Crystal record: ScRhCoSi2 (I-4m2)

The starting structure is a calculated one from the Open Quantum Materials Database.

Method
We optimised the atoms and lattice with plane-wave r2SCAN in VASP, keeping the symmetry. We then ran the hybrid HSE06 (VASP) on the result. For comparison we relaxed it with the machine-learned potential PET-OMat-S.

Computing times, on virtual CPUs of a shared Intel Xeon server
Method | k-points | One run
r2SCAN (VASP) | 10×10×10 | not given
r2SCAN (GPAW) | 10×10×10 | 4.7 min on 8 CPUs
r2SCAN-L (VASP) | 10×10×10 | not given
HSE06 (VASP) | 10×10×10 | not given
PET-OMat-S | n/a | under 1 s on 1 CPU
One run is the wall time to compute the 5-atom cell from scratch, at fixed geometry with those k-points, plus any analysis of its bands, orbitals and charges, which differs between methods. HSE06 (VASP) takes its exact exchange from every second k-point along each axis.

The properties listed below are for a state with no moment on Co. HSE06 tends to make a metal's bands too wide and its moments too large, so a GGA is often nearer to measurement. The density of states is a broadened average over interpolated bands, and can be 20% or more from the value at the Fermi level itself.

Structure
The crystal is tetragonal (I-4m2). Its primitive cell in POSCAR format:
ScRhCoSi2
1.0
3.861 0 0
0 -3.861 0
-1.9305 -1.9305 -4.8547
Si Sc Co Rh
2 1 1 1
Direct
0.6211 0.3789 0.2422
0.3789 0.6211 0.7578
0 0 0
0.25 0.25 0.5
0.75 0.75 0.5

Properties
Formation energy (eV/atom): r2SCAN gives −0.895, PET-OMat-S gives −0.882
Volume per atom (Å³): r2SCAN gives 14.47, PET-OMat-S gives 14.73
Bulk modulus (GPa): PET-OMat-S gives 156
Density of states at E_F (states/eV per atom): r2SCAN gives 0.43, HSE06 gives 0.27

It has no band gap in r2SCAN, and the states at the Fermi level are mainly Co d and Sc d. It has none in HSE06 either.

Stability
At 0 K, PET-OMat-S finds no imaginary vibration in a supercell of 40 atoms.